Trigonal ScCuSeTe from first principles

This crystal was derived from LaAgSeTe (R-3m) by replacing Ag by Cu, then replacing La by Sc.

Our DFT code relaxed the cell in PBEsol, with our DFT code's soft PAW datasets, plane waves to 420 eV, Gaussian smearing of 0.1 eV. That geometry also served for G0W0@r2SCAN (VASP). A copy was also relaxed with the machine-learned potential MACE-MPA-0.

Computing times, on virtual CPUs of a shared AMD EPYC server
Method | k-points | One run
PBEsol (our DFT code) | 10×10×10 | 73 s on 2 CPUs
HSE06 (our DFT code) | 5×5×5 | 83 s on 4 CPUs
G0W0@r2SCAN (VASP) | 3×3×3 | not given
evGW@r2SCAN (VASP) | 3×3×3 | not given
MACE-MPA-0 | n/a | under 1 s on 1 CPU
One run is the wall time to compute the 8-atom cell from scratch, at fixed geometry with those k-points, plus any analysis of its bands, orbitals and charges, which differs between methods.

An atom moved by 0.8 Å as the cell relaxed, so its bonds may not be those that it was built with. The cell's proportions changed by 35% as it relaxed. The G0W0@r2SCAN gap is rough, as its basis and k-mesh aren't fully converged. Spin-orbit coupling is left out of the properties listed below, though the crystal holds Te.

Property | PBEsol | G0W0@r2SCAN | MACE-MPA-0
Band gap (eV) | 0.53 | 1.51 | n/a
Formation energy (eV/atom) | −0.881 | n/a | −0.921
Volume per atom (Å³) | 23.32 | n/a | 24.99
Bulk modulus (GPa) | n/a | n/a | 29
Highest TO phonon at Γ (cm⁻¹) | 255 | n/a | 243

In PBEsol the gap is indirect; the conduction edge is mainly Sc d. evGW@r2SCAN tends to overestimate gaps. The self-consistent evGW@r2SCAN in the program VASP gives a band gap of 1.86 eV. GAM in the program VASP disagrees on the formation energy, giving −0.545 eV/atom.

At 0 K, PBEsol finds no imaginary vibration at the zone centre.

The crystal is trigonal (R-3m). Its primitive cell in fractional coordinates:
a, b, c = 4.017, 4.017, 13.545 Å; α, β, γ = 98.53°, 90°, 60°
Se 0.292 0.416 0.124
Se 0.708 0.584 0.876
Cu 0.1835 0.6331 0.4496
Cu 0.8165 0.3669 0.5504
Te 0.1194 0.7611 0.6417
Te 0.8806 0.2389 0.3583
Sc 0.4047 0.1906 0.7859
Sc 0.5953 0.8094 0.2141